Relaxed structures: Ta2Nb5

Biaxial strain was applied to Ta2Nb5 in the (001) plane. Positive strain is tensile. The atoms and the rest of the lattice relaxed, so that the only stress is the imposed one.

Ta2Nb5 (I4/mmm), relaxed in PBEsol (VASP):
{"group": "I4/mmm", "cell": {"a": 3.271, "c": 22.922}, "sites": [["Nb", "2a", 0, 0, 0], ["Nb", "4e", 0, 0, 0.1424], ["Nb", "4e", 0, 0, 0.4286], ["Ta", "4e", 0, 0, 0.2862]]}

Ta2Nb5 (I4/mmm), -2% biaxial strain in the (001) plane, relaxed in r2SCAN (VASP):
{"group": "I4/mmm", "cell": {"a": 3.235, "c": 23.655}, "sites": [["Nb", "2a", 0, 0, 0], ["Nb", "4e", 0, 0, 0.142], ["Nb", "4e", 0, 0, 0.4287], ["Ta", "4e", 0, 0, 0.2864]]}

Ta2Nb5 (I4/mmm), -2% biaxial strain in the (001) plane, relaxed in PBEsol (VASP):
{"group": "I4/mmm", "cell": {"a": 3.206, "c": 23.437}, "sites": [["Nb", "2a", 0, 0, 0], ["Nb", "4e", 0, 0, 0.1421], ["Nb", "4e", 0, 0, 0.4287], ["Ta", "4e", 0, 0, 0.2863]]}

Ta2Nb5 (I4/mmm), -1% biaxial strain in the (001) plane, relaxed in r2SCAN (VASP):
{"group": "I4/mmm", "cell": {"a": 3.268, "c": 23.389}, "sites": [["Nb", "2a", 0, 0, 0], ["Nb", "4e", 0, 0, 0.1422], ["Nb", "4e", 0, 0, 0.4286], ["Ta", "4e", 0, 0, 0.2863]]}

Ta2Nb5 (I4/mmm), -1% biaxial strain in the (001) plane, relaxed in PBEsol (VASP):
{"group": "I4/mmm", "cell": {"a": 3.239, "c": 23.181}, "sites": [["Nb", "2a", 0, 0, 0], ["Nb", "4e", 0, 0, 0.1422], ["Nb", "4e", 0, 0, 0.4286], ["Ta", "4e", 0, 0, 0.2862]]}

Ta2Nb5 (I4/mmm), +1% biaxial strain in the (001) plane, relaxed in r2SCAN (VASP):
{"group": "I4/mmm", "cell": {"a": 3.334, "c": 22.888}, "sites": [["Nb", "2a", 0, 0, 0], ["Nb", "4e", 0, 0, 0.1425], ["Nb", "4e", 0, 0, 0.4285], ["Ta", "4e", 0, 0, 0.2861]]}

Ta2Nb5 (I4/mmm), +1% biaxial strain in the (001) plane, relaxed in PBEsol (VASP):
{"group": "I4/mmm", "cell": {"a": 3.304, "c": 22.678}, "sites": [["Nb", "2a", 0, 0, 0], ["Nb", "4e", 0, 0, 0.1425], ["Nb", "4e", 0, 0, 0.4285], ["Ta", "4e", 0, 0, 0.2861]]}

Ta2Nb5 (I4/mmm), +2% biaxial strain in the (001) plane, relaxed in r2SCAN (VASP):
{"group": "I4/mmm", "cell": {"a": 3.367, "c": 22.643}, "sites": [["Nb", "2a", 0, 0, 0], ["Nb", "4e", 0, 0, 0.1426], ["Nb", "4e", 0, 0, 0.4284], ["Ta", "4e", 0, 0, 0.2861]]}

Ta2Nb5 (I4/mmm), +2% biaxial strain in the (001) plane, relaxed in PBEsol (VASP):
{"group": "I4/mmm", "cell": {"a": 3.337, "c": 22.441}, "sites": [["Nb", "2a", 0, 0, 0], ["Nb", "4e", 0, 0, 0.1426], ["Nb", "4e", 0, 0, 0.4285], ["Ta", "4e", 0, 0, 0.2861]]}

Ta2Nb5 (I4/mmm), +2% biaxial strain in the (001) plane, other dimensions held, relaxed in r2SCAN (VASP):
{"group": "I4/mmm", "cell": {"a": 3.367, "c": 23.13}, "sites": [["Nb", "2a", 0, 0, 0], ["Nb", "4e", 0, 0, 0.1427], ["Nb", "4e", 0, 0, 0.4284], ["Ta", "4e", 0, 0, 0.2861]]}

Ta2Nb5 (I4/mmm), +2% biaxial strain in the (001) plane, other dimensions held, relaxed in PBEsol (VASP):
{"group": "I4/mmm", "cell": {"a": 3.337, "c": 22.922}, "sites": [["Nb", "2a", 0, 0, 0], ["Nb", "4e", 0, 0, 0.1426], ["Nb", "4e", 0, 0, 0.4285], ["Ta", "4e", 0, 0, 0.286]]}
